Relaxed structures: SiAsS

A uniaxial stress strained SiAsS along [100]. Positive strain is tensile. Indices refer to the conventional cell of the ordered crystal (P-1). The atoms and the rest of the lattice relaxed, so that the only stress is the imposed one.

SiAsS (P-1), relaxed in rVV10 (VASP):
{"group": "P-1", "cell": {"a": 4.504, "b": 5.938, "c": 6.004, "alpha": 65.76, "beta": 77.66, "gamma": 89.85}, "sites": [["As", "2i", 0.4037, 0.0818, 0.2984], ["S", "2i", 0.1272, 0.3908, 0.7592], ["Si", "2i", 0.0007, 0.2596, 0.4983]]}

SiAsS (P-1), relaxed in LDA (GPAW) (doubtful: it relaxed to a cell whose proportions differ from the given one's by over 8%):
{"group": "P-1", "cell": {"a": 4.185, "b": 5.742, "c": 5.837, "alpha": 68.86, "beta": 89.8, "gamma": 78.76}, "sites": [["As", "2i", 0.413, 0.2919, 0.0711], ["S", "2i", 0.1492, 0.7587, 0.406], ["Si", "2i", 0.0012, 0.4975, 0.2596]]}

SiAsS (P-1), relaxed in vdW-DF3-opt1 (Quantum ESPRESSO):
{"group": "P-1", "cell": {"a": 4.302, "b": 5.894, "c": 5.914, "alpha": 67.66, "beta": 78.29, "gamma": 89.88}, "sites": [["As", "2i", 0.4105, 0.0759, 0.296], ["S", "2i", 0.1404, 0.4006, 0.7563], ["Si", "2i", 0.0009, 0.2597, 0.4981]]}

SiAsS (P-1), relaxed in rev-vdW-DF2 (CP2K):
{"group": "P-1", "cell": {"a": 4.356, "b": 5.932, "c": 5.963, "alpha": 67.13, "beta": 78.08, "gamma": 89.87}, "sites": [["As", "2i", 0.4081, 0.078, 0.2963], ["S", "2i", 0.1355, 0.3989, 0.7552], ["Si", "2i", 0.0007, 0.2599, 0.4986]]}

SiAsS (P-1), -1.2% uniaxial strain along [100], relaxed in HSE06+D3 (VASP):
{"group": "P-1", "cell": {"a": 4.354, "b": 5.843, "c": 6.229, "alpha": 66.55, "beta": 79.43, "gamma": 89.94}, "sites": [["As", "2i", 0.3972, 0.0782, 0.3138], ["S", "2i", 0.1342, 0.3951, 0.7455], ["Si", "2i", 0.0003, 0.2604, 0.4993]]}

SiAsS (P-1), -1.2% uniaxial strain along [100], relaxed in rVV10 (VASP):
{"group": "P-1", "cell": {"a": 4.456, "b": 5.95, "c": 5.995, "alpha": 66.48, "beta": 77.87, "gamma": 89.85}, "sites": [["As", "2i", 0.4046, 0.0793, 0.2981], ["S", "2i", 0.1299, 0.3947, 0.7578], ["Si", "2i", 0.0007, 0.26, 0.4983]]}

SiAsS (P-1), -1.2% uniaxial strain along [100], relaxed in r2SCAN+D3(BJ) (our DFT code):
{"group": "P-1", "cell": {"a": 4.354, "b": 5.846, "c": 6.046, "alpha": 66.85, "beta": 78.39, "gamma": 89.92}, "sites": [["As", "2i", 0.4024, 0.0772, 0.3067], ["S", "2i", 0.1327, 0.396, 0.7526], ["Si", "2i", 0.0007, 0.2604, 0.4986]]}

SiAsS (P-1), -1.2% uniaxial strain along [100], relaxed in rev-vdW-DF2 (CP2K):
{"group": "P-1", "cell": {"a": 4.304, "b": 5.943, "c": 5.956, "alpha": 67.7, "beta": 78.3, "gamma": 89.88}, "sites": [["As", "2i", 0.4092, 0.0761, 0.2957], ["S", "2i", 0.1382, 0.402, 0.7543], ["Si", "2i", 0.0007, 0.2602, 0.4986]]}

SiAsS (P-1), +1.2% uniaxial strain along [100], relaxed in HSE06+D3 (VASP) (doubtful: two programs disagree under rVV10):
{"group": "P-1", "cell": {"a": 4.459, "b": 5.824, "c": 6.373, "alpha": 63.16, "beta": 79.24, "gamma": 89.99}, "sites": [["As", "2i", 0.3946, 0.0908, 0.316], ["S", "2i", 0.1264, 0.3773, 0.7481], ["Si", "2i", 0, 0.2596, 0.4999]]}

SiAsS (P-1), +1.2% uniaxial strain along [100], relaxed in rVV10 (VASP) (doubtful: two programs disagree under rVV10):
{"group": "P-1", "cell": {"a": 4.565, "b": 5.918, "c": 6.117, "alpha": 62.91, "beta": 77.68, "gamma": 89.94}, "sites": [["As", "2i", 0.4028, 0.0939, 0.299], ["S", "2i", 0.1237, 0.3765, 0.7612], ["Si", "2i", 0.0002, 0.2587, 0.4993]]}

SiAsS (P-1), +1.2% uniaxial strain along [100], relaxed in r2SCAN+D3(BJ) (our DFT code) (doubtful: two programs disagree under rVV10):
{"group": "P-1", "cell": {"a": 4.46, "b": 5.815, "c": 6.167, "alpha": 63.35, "beta": 78.19, "gamma": 89.96}, "sites": [["As", "2i", 0.4004, 0.0909, 0.3079], ["S", "2i", 0.126, 0.3778, 0.7559], ["Si", "2i", 0.0002, 0.2593, 0.4995]]}

SiAsS (P-1), +1.2% uniaxial strain along [100], relaxed in rev-vdW-DF2 (CP2K) (doubtful: it relaxed to a cell whose proportions differ from the given one's by over 8%):
{"group": "P-1", "cell": {"a": 4.409, "b": 5.92, "c": 5.974, "alpha": 66.38, "beta": 77.89, "gamma": 89.88}, "sites": [["As", "2i", 0.4069, 0.0806, 0.2969], ["S", "2i", 0.1328, 0.395, 0.7563], ["Si", "2i", 0.0007, 0.2595, 0.4986]]}

SiAsS (P-1), +2.4% uniaxial strain along [100], relaxed in HSE06+D3 (VASP):
{"group": "P-1", "cell": {"a": 4.512, "b": 5.816, "c": 6.309, "alpha": 63.85, "beta": 78.9, "gamma": 89.97}, "sites": [["As", "2i", 0.3932, 0.0871, 0.3168], ["S", "2i", 0.1224, 0.3802, 0.75], ["Si", "2i", 0.0001, 0.2596, 0.4997]]}

SiAsS (P-1), +2.4% uniaxial strain along [100], relaxed in r2SCAN+D3(BJ) (our DFT code):
{"group": "P-1", "cell": {"a": 4.513, "b": 5.805, "c": 6.159, "alpha": 62.89, "beta": 77.95, "gamma": 89.97}, "sites": [["As", "2i", 0.3992, 0.0922, 0.3084], ["S", "2i", 0.1224, 0.375, 0.7579], ["Si", "2i", 0.0002, 0.2589, 0.4996]]}

SiAsS (P-1), +2.4% uniaxial strain along [100], relaxed in rVV10 (our DFT code):
{"group": "P-1", "cell": {"a": 4.612, "b": 5.901, "c": 6.145, "alpha": 62.04, "beta": 77.6, "gamma": 89.97}, "sites": [["As", "2i", 0.4007, 0.0968, 0.3011], ["S", "2i", 0.1198, 0.3714, 0.7628], ["Si", "2i", 0.0001, 0.2579, 0.4997]]}

SiAsS (P-1), +2.4% uniaxial strain along [100], relaxed in LDA (GPAW) (doubtful: it relaxed to a cell whose proportions differ from the given one's by over 8%):
{"group": "P-1", "cell": {"a": 4.286, "b": 5.741, "c": 5.814, "alpha": 67.98, "beta": 89.75, "gamma": 78.16}, "sites": [["As", "2i", 0.4114, 0.293, 0.0735], ["S", "2i", 0.1428, 0.7607, 0.4011], ["Si", "2i", 0.0012, 0.4973, 0.259]]}

SiAsS (P-1), +2.4% uniaxial strain along [100], relaxed in vdW-DF3-opt1 (Quantum ESPRESSO):
{"group": "P-1", "cell": {"a": 4.405, "b": 5.869, "c": 5.926, "alpha": 66.37, "beta": 77.83, "gamma": 89.86}, "sites": [["As", "2i", 0.4085, 0.0801, 0.2969], ["S", "2i", 0.1345, 0.3936, 0.7587], ["Si", "2i", 0.0009, 0.259, 0.4981]]}

SiAsS (P-1), +2.4% uniaxial strain along [100], relaxed in rev-vdW-DF2 (CP2K):
{"group": "P-1", "cell": {"a": 4.461, "b": 5.908, "c": 5.979, "alpha": 65.68, "beta": 77.68, "gamma": 89.87}, "sites": [["As", "2i", 0.4058, 0.0829, 0.2973], ["S", "2i", 0.13, 0.3913, 0.7577], ["Si", "2i", 0.0007, 0.2592, 0.4986]]}

SiAsS (P-1), +2.4% uniaxial strain along [100], other dimensions held, relaxed in HSE06+D3 (VASP):
{"group": "P-1", "cell": {"a": 4.512, "b": 5.834, "c": 6.265, "alpha": 65.66, "beta": 78.97, "gamma": 89.95}, "sites": [["As", "2i", 0.3915, 0.0795, 0.3187], ["S", "2i", 0.1229, 0.3894, 0.748], ["Si", "2i", 0.0002, 0.26, 0.4992]]}

SiAsS (P-1), +2.4% uniaxial strain along [100], other dimensions held, relaxed in rVV10 (VASP):
{"group": "P-1", "cell": {"a": 4.619, "b": 5.936, "c": 6.018, "alpha": 65.56, "beta": 77.38, "gamma": 89.85}, "sites": [["As", "2i", 0.3992, 0.0809, 0.3021], ["S", "2i", 0.1202, 0.3889, 0.7604], ["Si", "2i", 0.0007, 0.2595, 0.498]]}

SiAsS (P-1), +2.4% uniaxial strain along [100], other dimensions held, relaxed in r2SCAN+D3(BJ) (our DFT code):
{"group": "P-1", "cell": {"a": 4.513, "b": 5.831, "c": 6.083, "alpha": 65.67, "beta": 77.94, "gamma": 89.91}, "sites": [["As", "2i", 0.3971, 0.0798, 0.311], ["S", "2i", 0.1228, 0.389, 0.7551], ["Si", "2i", 0.0005, 0.2598, 0.4986]]}

SiAsS (P-1), +2.4% uniaxial strain along [100], other dimensions held, relaxed in rev-vdW-DF2 (CP2K):
{"group": "P-1", "cell": {"a": 4.461, "b": 5.932, "c": 5.967, "alpha": 67.16, "beta": 77.8, "gamma": 89.87}, "sites": [["As", "2i", 0.4038, 0.0764, 0.2996], ["S", "2i", 0.1302, 0.3984, 0.7556], ["Si", "2i", 0.0007, 0.2598, 0.4982]]}
